Relaxed structures: YNi2Zn4

Films of YNi2Zn4 were cut with (100) or (101) faces. Each has the bulk's composition, and bare surfaces. Indices refer to the conventional cell of the ordered crystal (I4/mmm). The in-plane lattice was held at the bulk's, and all atoms relaxed.

YNi2Zn4 (I4/mmm), relaxed in PBEsol:
{"group": "I4/mmm", "cell": {"a": 6.337, "c": 4.954}, "sites": [["Ni", "4d", 0, 0.5, 0.25], ["Y", "2a", 0, 0, 0], ["Zn", "8h", 0.1935, 0.1935, 0.5]]}

YNi2Zn4 (I4/mmm), relaxed in r2SCAN+rVV10:
{"group": "I4/mmm", "cell": {"a": 6.347, "c": 4.966}, "sites": [["Ni", "4d", 0, 0.5, 0.25], ["Y", "2a", 0, 0, 0], ["Zn", "8h", 0.1932, 0.1932, 0.5]]}

The (100) surface of YNi2Zn4 (I4/mmm), 9.5 Å film, relaxed in r2SCAN:
21
Lattice="6.3738 0 0 0 4.9865 0 0 0 21.7921" pbc="T T F"
Zn 1.343 0 6.497
Zn 5.031 0 6.497
Y 3.187 2.493 7.267
Ni 0 1.296 8.055
Ni 0 3.69 8.055
Zn 1.995 0 8.905
Zn 4.379 0 8.905
Zn 1.42 2.493 9.653
Zn 4.954 2.493 9.653
Y 0 0 10.896
Ni 3.187 1.203 10.896
Ni 3.187 3.784 10.896
Zn 1.42 2.493 12.139
Zn 4.954 2.493 12.139
Zn 1.995 0 12.887
Zn 4.379 0 12.887
Ni 0 1.296 13.738
Ni 0 3.69 13.738
Y 3.187 2.493 14.525
Zn 1.343 0 15.295
Zn 5.031 0 15.295

The (100) surface of YNi2Zn4 (I4/mmm), 9.5 Å film, relaxed in PBEsol:
21
Lattice="6.3372 0 0 0 4.9541 0 0 0 21.7921" pbc="T T F"
Zn 1.369 0 6.501
Zn 4.969 0 6.501
Y 3.169 2.477 7.32
Ni 0 1.28 8.049
Ni 0 3.674 8.049
Zn 1.982 0 8.92
Zn 4.355 0 8.92
Zn 1.395 2.477 9.659
Zn 4.943 2.477 9.659
Y 0 0 10.896
Ni 3.169 1.202 10.896
Ni 3.169 3.753 10.896
Zn 1.395 2.477 12.133
Zn 4.943 2.477 12.133
Zn 1.982 0 12.873
Zn 4.355 0 12.873
Ni 0 1.28 13.743
Ni 0 3.674 13.743
Y 3.169 2.477 14.472
Zn 1.369 0 15.292
Zn 4.969 0 15.292

The (100) surface of YNi2Zn4 (I4/mmm), 9.5 Å film, relaxed in r2SCAN+rVV10:
21
Lattice="6.3466 0 0 0 4.9661 0 0 0 21.7921" pbc="T T F"
Zn 1.343 0 6.504
Zn 5.004 0 6.504
Y 3.173 2.483 7.281
Ni 0 1.291 8.058
Ni 0 3.675 8.058
Zn 1.986 0 8.912
Zn 4.361 0 8.912
Zn 1.41 2.483 9.658
Zn 4.936 2.483 9.658
Y 0 0 10.896
Ni 3.173 1.199 10.896
Ni 3.173 3.768 10.896
Zn 1.41 2.483 12.134
Zn 4.936 2.483 12.134
Zn 1.986 0 12.88
Zn 4.361 0 12.88
Ni 0 1.291 13.735
Ni 0 3.675 13.735
Y 3.173 2.483 14.511
Zn 1.343 0 15.288
Zn 5.004 0 15.288

The (101) surface of YNi2Zn4 (I4/mmm), 11.7 Å film, relaxed in r2SCAN:
21
Lattice="5.1506 -0.001 0 -1.2059 5.0075 0 0 0 23.198" pbc="T T F"
Zn 0.14 1.443 6.338
Zn 2.574 4.533 6.338
Ni 0.318 3.807 6.886
Y 2.6 2.009 7.63
Ni -1.027 4.866 8.623
Zn -0.067 2.456 8.926
Zn 1.542 4.497 8.926
Zn 1.534 1.296 10.405
Zn 3.044 3.212 10.405
Ni 4.114 0.816 10.611
Y 0.33 3.797 11.599
Ni 2.904 1.769 12.587
Zn 0.332 1.291 12.793
Zn 2.768 4.381 12.793
Zn 1.933 0.131 14.272
Zn 4.27 3.096 14.272
Ni 1.688 2.728 14.575
Y 4.417 0.577 15.568
Ni 0.343 3.787 16.311
Zn 1.727 1.143 16.86
Zn 3.237 3.06 16.86

The (101) surface of YNi2Zn4 (I4/mmm), 11.7 Å film, relaxed in PBEsol:
21
Lattice="5.1201 -0.0003 0 -1.198 4.978 0 0 0 23.198" pbc="T T F"
Zn 0.164 1.422 6.375
Zn 2.578 4.486 6.375
Ni 0.291 3.805 6.896
Y 2.597 1.988 7.66
Ni -1.028 4.844 8.644
Zn -0.062 2.447 8.935
Zn 1.528 4.466 8.935
Zn 1.524 1.285 10.413
Zn 3.029 3.195 10.413
Ni 4.087 0.814 10.616
Y 0.329 3.775 11.599
Ni 2.889 1.758 12.582
Zn 0.332 1.286 12.785
Zn 2.749 4.354 12.785
Zn 1.918 0.124 14.263
Zn 4.25 3.084 14.263
Ni 1.686 2.706 14.554
Y 4.379 0.584 15.538
Ni 0.367 3.745 16.302
Zn 1.692 1.149 16.823
Zn 3.201 3.063 16.823

The (101) surface of YNi2Zn4 (I4/mmm), 11.7 Å film, relaxed in r2SCAN+rVV10:
21
Lattice="5.1288 -0.0012 0 -1.201 4.9863 0 0 0 23.198" pbc="T T F"
Zn 0.158 1.428 6.357
Zn 2.576 4.497 6.357
Ni 0.302 3.802 6.892
Y 2.602 1.989 7.649
Ni -1.027 4.849 8.633
Zn -0.06 2.448 8.933
Zn 1.534 4.47 8.933
Zn 1.529 1.288 10.41
Zn 3.033 3.197 10.41
Ni 4.096 0.812 10.614
Y 0.329 3.781 11.599
Ni 2.891 1.762 12.584
Zn 0.33 1.287 12.788
Zn 2.754 4.363 12.788
Zn 1.918 0.127 14.265
Zn 4.253 3.09 14.265
Ni 1.685 2.713 14.565
Y 4.385 0.585 15.549
Ni 0.356 3.759 16.306
Zn 1.701 1.147 16.841
Zn 3.21 3.063 16.841
